GdNiSn (P63/mmc)

GdNiSn was derived from GdCuGe (P63/mmc) by replacing Cu by Ni, then replacing Ge by Sn.

VASP relaxed the cell in PBEsol, with PBE PAW potentials (Ni, Sn_d, Gd), a 500 eV cutoff, Gaussian smearing of 0.1 eV. That geometry also served for r2SCAN (VASP). A copy was also relaxed with the machine-learned potential PET-OMat-S.

Computing times, on virtual CPUs of a shared Intel Xeon server
Method | k-points | One run
PBEsol (VASP) | 11×11×6 | not given
r2SCAN (VASP) | 11×11×6 | not given
PET-OMat-S | n/a | under 1 s on 1 CPU
PBEsol+DMFT (w2dynamics) | 12×12×6 | 7.1 min on 8 CPUs
One run is the wall time to compute the 6-atom cell from scratch, at fixed geometry with those k-points, plus any analysis of its bands, orbitals and charges, which differs between methods. DMFT's k-points and times are for primitive cells, which can have fewer atoms, and one run covers its bands and all the iterations of its loop.

A machine-learned potential finds that this structure, once disturbed, distorts and gains at least 70 meV per atom. PBEsol: Without U the 4f levels lie too near the Fermi level. r2SCAN: Without U the 4f levels lie too near the Fermi level. The density of states is a broadened average over interpolated bands, and can be 20% or more from the value at the Fermi level itself. The spins were started parallel, and another order may lie lower.

data_GdNiSn
_symmetry_space_group_name_H-M 'P63/mmc'
_symmetry_Int_Tables_number 194
_cell_length_a 4.477
_cell_length_b 4.477
_cell_length_c 7.016
_cell_angle_alpha 90
_cell_angle_beta 90
_cell_angle_gamma 120
loop_
_atom_site_label
_atom_site_fract_x
_atom_site_fract_y
_atom_site_fract_z
Ni1 0.3333 0.6667 0.25
Sn1 0.6667 0.3333 0.25
Gd1 0 0 0

Property | PBEsol | PET-OMat-S | r2SCAN
Formation energy (eV/atom) | −0.653 | −0.607 | n/a
Spin moment per atom (μB) | 2.35 | n/a | 2.37
Volume per atom (Å³) | 20.30 | 21.25 | n/a
Bulk modulus (GPa) | n/a | 77 | n/a
Density of states within 0.4 eV of E_F (states/eV per atom) | 0.72 | n/a | 0.60

It has no band gap in PBEsol. Dynamical mean-field theory (PBEsol+DMFT in w2dynamics; U = 8.5 eV and J = 0.93 eV on Ni d; no 4f states) describes the paramagnet at 600 K. Such results depend on U and J. The paramagnet is a Fermi liquid. It has a mass enhancement of 1.3 and no large unscreened d moment.

A sample of this composition has been made, with a cell that fits Pnma (quoted by Beirne, 2002).

At 0 K, PET-OMat-S finds it unstable, with imaginary vibration at the zone centre (down to 67i cm⁻¹).